Relaxed structures: In3GaN4

Films of In3GaN4 with (11-20) faces were cut to different thicknesses. Each has the bulk's composition, and bare surfaces. Indices refer to the conventional cell of the ordered crystal (R-3m). On the cubic axes of the simpler crystal in which Ga and In aren't told apart, (11-20) is of the type {110}. The in-plane lattice was held at the bulk's, and all atoms relaxed.

The (11-20) surface of In3GaN4 (R-3m), 4.8 Å film, relaxed in r2SCAN (VASP):
24
Lattice="10.7136 -0.0003 0 -0.9687 5.4956 0 0 0 16.2148" pbc="T T F"
In 5.357 0 6.455
In 2.358 1.325 6.451
In 7.387 4.17 6.451
N 6.375 2.076 6.566
N 3.37 3.419 6.566
N 9.422 0.754 6.666
Ga -0.484 2.748 6.737
N 0.323 4.741 6.666
Ga 0 0 8.107
N 3.86 0.679 8.107
In 7.827 1.387 8.107
N 0.861 2.007 8.107
In 4.872 2.748 8.107
N 8.884 3.488 8.107
In 1.918 4.109 8.107
N 5.885 4.817 8.107
N 9.422 0.754 9.549
Ga -0.484 2.748 9.478
N 0.323 4.741 9.549
N 6.375 2.076 9.649
N 3.37 3.419 9.649
In 5.357 0 9.759
In 2.358 1.325 9.764
In 7.387 4.17 9.764

The (11-20) surface of In3GaN4 (R-3m), 4.8 Å film, relaxed in PBEsol (VASP):
24
Lattice="10.6918 0 0 -0.9666 5.4835 0 0 0 16.2148" pbc="T T F"
In 5.346 0 6.46
In 2.356 1.321 6.455
In 7.369 4.163 6.455
N 6.362 2.07 6.574
N 3.363 3.413 6.574
N 9.408 0.757 6.667
Ga -0.483 2.742 6.734
N 0.317 4.727 6.667
Ga 0 0 8.107
N 3.85 0.677 8.107
In 7.814 1.385 8.107
N 0.86 1.997 8.107
In 4.863 2.742 8.107
N 8.865 3.486 8.107
In 1.912 4.098 8.107
N 5.875 4.807 8.107
N 9.408 0.757 9.547
Ga -0.483 2.742 9.481
N 0.317 4.727 9.547
N 6.362 2.07 9.641
N 3.363 3.413 9.641
In 5.346 0 9.755
In 2.356 1.321 9.759
In 7.369 4.163 9.759

The (11-20) surface of In3GaN4 (R-3m), 6.4 Å film, relaxed in r2SCAN (VASP):
32
Lattice="10.7136 -0.0003 0 -0.9687 5.4956 0 0 0 17.8222" pbc="T T F"
In 2.476 1.366 6.418
In 7.269 4.129 6.418
In 5.357 0 6.48
N 9.332 0.901 6.534
N 0.413 4.595 6.534
N 6.347 2.045 6.569
N 3.398 3.45 6.569
Ga -0.484 2.748 6.868
Ga 0 0 7.475
N 0.944 1.82 7.892
N 8.801 3.675 7.892
N 3.862 0.657 8.045
In 4.872 2.748 8.024
N 5.882 4.838 8.045
In 7.875 1.413 8.053
In 1.87 4.082 8.053
In 5.357 0 9.798
In 2.354 1.335 9.769
N 6.367 2.09 9.778
N 3.378 3.405 9.778
In 7.39 4.161 9.769
N 9.285 0.927 9.93
N 0.46 4.568 9.93
Ga -0.484 2.748 10.347
Ga 0 0 10.954
N 3.882 0.702 11.253
N 0.897 1.847 11.289
In 4.872 2.748 11.342
N 8.848 3.649 11.289
N 5.863 4.793 11.253
In 7.753 1.381 11.404
In 1.992 4.114 11.404

The (11-20) surface of In3GaN4 (R-3m), 6.4 Å film, relaxed in PBEsol (VASP):
32
Lattice="10.6918 0 0 -0.9666 5.4835 0 0 0 17.8222" pbc="T T F"
In 2.47 1.357 6.425
In 7.256 4.127 6.425
In 5.346 0 6.485
N 9.319 0.898 6.543
N 0.406 4.586 6.543
N 6.338 2.041 6.572
N 3.388 3.442 6.572
Ga -0.483 2.742 6.871
Ga 0 0 7.506
N 0.941 1.814 7.903
N 8.784 3.67 7.903
N 3.857 0.656 8.048
In 4.863 2.742 8.023
N 5.868 4.827 8.048
In 7.857 1.408 8.054
In 1.869 4.075 8.054
In 5.346 0 9.799
In 2.352 1.334 9.768
N 6.352 2.086 9.774
N 3.373 3.398 9.774
In 7.373 4.15 9.768
N 9.267 0.928 9.919
N 0.458 4.556 9.919
Ga -0.483 2.742 10.316
Ga 0 0 10.952
N 3.871 0.7 11.25
N 5.854 4.783 11.25
N 0.89 1.844 11.279
In 4.863 2.742 11.338
N 8.836 3.64 11.279
In 7.739 1.385 11.397
In 1.986 4.099 11.397

The (11-20) surface of In3GaN4 (R-3m), 8.0 Å film, relaxed in r2SCAN (VASP):
40
Lattice="10.7136 -0.0003 0 -0.9687 5.4956 0 0 0 19.4296" pbc="T T F"
In 5.357 0 6.413
In 2.313 1.311 6.452
N 6.388 2.081 6.516
N 3.357 3.414 6.516
In 7.432 4.185 6.452
N 9.432 0.767 6.708
N 0.312 4.728 6.708
Ga -0.484 2.748 6.84
N 3.868 0.684 8.022
In 7.825 1.392 8.042
In 4.872 2.748 7.974
In 1.92 4.104 8.042
N 5.877 4.811 8.022
Ga 0 0 8.092
N 0.871 2.014 8.115
N 8.874 3.481 8.115
In 5.357 0 9.715
N 9.406 0.727 9.715
In 2.388 1.345 9.715
N 6.354 2.064 9.715
Ga -0.484 2.748 9.715
N 3.391 3.431 9.715
In 7.357 4.15 9.715
N 0.339 4.768 9.715
Ga 0 0 11.337
N 0.871 2.014 11.314
N 8.874 3.481 11.314
N 3.868 0.684 11.407
In 7.825 1.392 11.388
In 1.92 4.104 11.388
N 5.877 4.811 11.407
In 4.872 2.748 11.455
Ga -0.484 2.748 12.59
N 9.432 0.767 12.721
N 0.312 4.728 12.721
N 6.388 2.081 12.913
N 3.357 3.414 12.913
In 5.357 0 13.016
In 2.313 1.311 12.978
In 7.432 4.185 12.978

The (11-20) surface of In3GaN4 (R-3m), 8.0 Å film, relaxed in PBEsol (VASP):
40
Lattice="10.6918 0 0 -0.9666 5.4835 0 0 0 19.4296" pbc="T T F"
In 5.346 0 6.416
In 2.315 1.306 6.461
N 6.375 2.079 6.52
N 3.35 3.405 6.52
In 7.41 4.178 6.461
N 9.418 0.772 6.716
N 0.307 4.711 6.716
Ga -0.483 2.742 6.843
N 3.86 0.681 8.03
In 7.807 1.393 8.046
In 4.863 2.742 7.978
In 1.919 4.09 8.046
N 5.865 4.803 8.03
Ga 0 0 8.095
N 0.873 2.004 8.12
N 8.853 3.48 8.12
In 5.346 0 9.715
N 9.388 0.732 9.715
In 2.387 1.34 9.715
N 6.339 2.059 9.715
Ga -0.483 2.742 9.715
N 3.387 3.424 9.715
In 7.338 4.144 9.715
N 0.337 4.751 9.715
Ga 0 0 11.334
N 0.873 2.004 11.31
N 8.853 3.48 11.31
N 3.86 0.681 11.4
In 7.807 1.393 11.383
In 1.919 4.09 11.383
N 5.865 4.803 11.4
In 4.863 2.742 11.452
Ga -0.483 2.742 12.586
N 9.418 0.772 12.714
N 0.307 4.711 12.714
N 6.375 2.079 12.909
N 3.35 3.405 12.909
In 5.346 0 13.013
In 2.315 1.306 12.969
In 7.41 4.178 12.969
